Relaxed structures: Mg2YPt9

In Mg2YPt9, one Mg atom in 4 was replaced by Cu, Ag or Cd. All runs used one cell of 24 atoms, in which the atoms and the lattice relaxed.

Mg2YPt9 (P4/mmm), relaxed in r2SCAN+SOC:
{"group": "P4/mmm", "cell": {"a": 3.994, "c": 11.896}, "sites": [["Mg", "2g", 0, 0, 0.3398], ["Pt", "1c", 0.5, 0.5, 0], ["Pt", "2e", 0, 0.5, 0.5], ["Pt", "2h", 0.5, 0.5, 0.338], ["Pt", "4i", 0, 0.5, 0.1777], ["Y", "1a", 0, 0, 0]]}

Cu substituting for Mg in Mg2YPt9 (P4/mmm), 1 in 4, relaxed in r2SCAN:
{"group": "I4mm", "cell": {"a": 5.648, "c": 23.697}, "sites": [["Cu", "2a", 0, 0, 0.8299], ["Mg", "2a", 0, 0, 0.1714], ["Mg", "2a", 0, 0, 0.3301], ["Mg", "2a", 0, 0, 0.6695], ["Pt", "4b", 0, 0.5, 0.1696], ["Pt", "4b", 0, 0.5, 0.3308], ["Pt", "4b", 0, 0.5, 0.4995], ["Pt", "8c", 0.2471, 0.2471, 0.751], ["Pt", "8c", 0.2473, 0.2473, 0.9101], ["Pt", "8c", 0.2498, 0.2498, 0.5889], ["Y", "2a", 0, 0, 0.0004], ["Y", "2a", 0, 0, 0.4989]]}

Cu substituting for Mg in Mg2YPt9 (P4/mmm), 1 in 4, relaxed in PBEsol:
{"group": "I4mm", "cell": {"a": 5.611, "c": 23.57}, "sites": [["Cu", "2a", 0, 0, 0.8301], ["Mg", "2a", 0, 0, 0.171], ["Mg", "2a", 0, 0, 0.3304], ["Mg", "2a", 0, 0, 0.6693], ["Pt", "4b", 0, 0.5, 0.1693], ["Pt", "4b", 0, 0.5, 0.3311], ["Pt", "4b", 0, 0.5, 0.4995], ["Pt", "8c", 0.2471, 0.2471, 0.7511], ["Pt", "8c", 0.2473, 0.2473, 0.9106], ["Pt", "8c", 0.2498, 0.2498, 0.5883], ["Y", "2a", 0, 0, 0.0003], ["Y", "2a", 0, 0, 0.499]]}

Cu substituting for Mg in Mg2YPt9 (P4/mmm), 1 in 4, relaxed in r2SCAN+SOC:
{"group": "I4mm", "cell": {"a": 5.641, "c": 23.707}, "sites": [["Cu", "2a", 0, 0, 0.8299], ["Mg", "2a", 0, 0, 0.1713], ["Mg", "2a", 0, 0, 0.3301], ["Mg", "2a", 0, 0, 0.6692], ["Pt", "4b", 0, 0.5, 0.1696], ["Pt", "4b", 0, 0.5, 0.3308], ["Pt", "4b", 0, 0.5, 0.4995], ["Pt", "8c", 0.2467, 0.2467, 0.751], ["Pt", "8c", 0.2471, 0.2471, 0.9101], ["Pt", "8c", 0.2499, 0.2499, 0.5889], ["Y", "2a", 0, 0, 0.0004], ["Y", "2a", 0, 0, 0.4989]]}

Ag substituting for Mg in Mg2YPt9 (P4/mmm), 1 in 4, relaxed in r2SCAN:
{"group": "I4mm", "cell": {"a": 5.665, "c": 23.861}, "sites": [["Ag", "2a", 0, 0, 0.8302], ["Mg", "2a", 0, 0, 0.1694], ["Mg", "2a", 0, 0, 0.33], ["Mg", "2a", 0, 0, 0.6696], ["Pt", "4b", 0, 0.5, 0.0006], ["Pt", "4b", 0, 0.5, 0.1686], ["Pt", "4b", 0, 0.5, 0.3308], ["Pt", "8c", 0.2482, 0.2482, 0.2489], ["Pt", "8c", 0.2483, 0.2483, 0.4122], ["Pt", "8c", 0.2498, 0.2498, 0.5889], ["Y", "2a", 0, 0, 0.0004], ["Y", "2a", 0, 0, 0.5004]]}

Ag substituting for Mg in Mg2YPt9 (P4/mmm), 1 in 4, relaxed in PBEsol:
{"group": "I4mm", "cell": {"a": 5.626, "c": 23.732}, "sites": [["Ag", "2a", 0, 0, 0.8304], ["Mg", "2a", 0, 0, 0.1692], ["Mg", "2a", 0, 0, 0.3303], ["Mg", "2a", 0, 0, 0.6693], ["Pt", "4b", 0, 0.5, 0.0005], ["Pt", "4b", 0, 0.5, 0.1684], ["Pt", "4b", 0, 0.5, 0.3311], ["Pt", "8c", 0.2487, 0.2487, 0.2491], ["Pt", "8c", 0.2488, 0.2488, 0.4126], ["Pt", "8c", 0.2498, 0.2498, 0.5883], ["Y", "2a", 0, 0, 0.0004], ["Y", "2a", 0, 0, 0.5004]]}

Ag substituting for Mg in Mg2YPt9 (P4/mmm), 1 in 4, relaxed in r2SCAN+SOC:
{"group": "I4mm", "cell": {"a": 5.659, "c": 23.868}, "sites": [["Ag", "2a", 0, 0, 0.8302], ["Mg", "2a", 0, 0, 0.1694], ["Mg", "2a", 0, 0, 0.3301], ["Mg", "2a", 0, 0, 0.6693], ["Pt", "4b", 0, 0.5, 0.0005], ["Pt", "4b", 0, 0.5, 0.1686], ["Pt", "4b", 0, 0.5, 0.3309], ["Pt", "8c", 0.2486, 0.2486, 0.2489], ["Pt", "8c", 0.2486, 0.2486, 0.4122], ["Pt", "8c", 0.2499, 0.2499, 0.5889], ["Y", "2a", 0, 0, 0.0005], ["Y", "2a", 0, 0, 0.5005]]}

Cd substituting for Mg in Mg2YPt9 (P4/mmm), 1 in 4, relaxed in r2SCAN:
{"group": "I4mm", "cell": {"a": 5.674, "c": 23.868}, "sites": [["Cd", "2a", 0, 0, 0.83], ["Mg", "2a", 0, 0, 0.1691], ["Mg", "2a", 0, 0, 0.33], ["Mg", "2a", 0, 0, 0.6697], ["Pt", "4b", 0, 0.5, 0.0007], ["Pt", "4b", 0, 0.5, 0.1684], ["Pt", "4b", 0, 0.5, 0.3309], ["Pt", "8c", 0.2473, 0.2473, 0.2485], ["Pt", "8c", 0.2476, 0.2476, 0.4126], ["Pt", "8c", 0.2498, 0.2498, 0.0889], ["Y", "2a", 0, 0, 0.0003], ["Y", "2a", 0, 0, 0.5009]]}

Cd substituting for Mg in Mg2YPt9 (P4/mmm), 1 in 4, relaxed in PBEsol:
{"group": "I4mm", "cell": {"a": 5.637, "c": 23.731}, "sites": [["Cd", "2a", 0, 0, 0.8303], ["Mg", "2a", 0, 0, 0.1689], ["Mg", "2a", 0, 0, 0.3303], ["Mg", "2a", 0, 0, 0.6694], ["Pt", "4b", 0, 0.5, 0.0006], ["Pt", "4b", 0, 0.5, 0.1682], ["Pt", "4b", 0, 0.5, 0.3312], ["Pt", "8c", 0.2477, 0.2477, 0.2487], ["Pt", "8c", 0.2479, 0.2479, 0.413], ["Pt", "8c", 0.2499, 0.2499, 0.0883], ["Y", "2a", 0, 0, 0.0003], ["Y", "2a", 0, 0, 0.5008]]}

Cd substituting for Mg in Mg2YPt9 (P4/mmm), 1 in 4, relaxed in r2SCAN+SOC:
{"group": "I4mm", "cell": {"a": 5.667, "c": 23.876}, "sites": [["Cd", "2a", 0, 0, 0.8301], ["Mg", "2a", 0, 0, 0.169], ["Mg", "2a", 0, 0, 0.3301], ["Mg", "2a", 0, 0, 0.6696], ["Pt", "4b", 0, 0.5, 0.0006], ["Pt", "4b", 0, 0.5, 0.1684], ["Pt", "4b", 0, 0.5, 0.331], ["Pt", "8c", 0.2473, 0.2473, 0.2485], ["Pt", "8c", 0.2476, 0.2476, 0.4126], ["Pt", "8c", 0.2498, 0.2498, 0.0889], ["Y", "2a", 0, 0, 0.0003], ["Y", "2a", 0, 0, 0.5009]]}
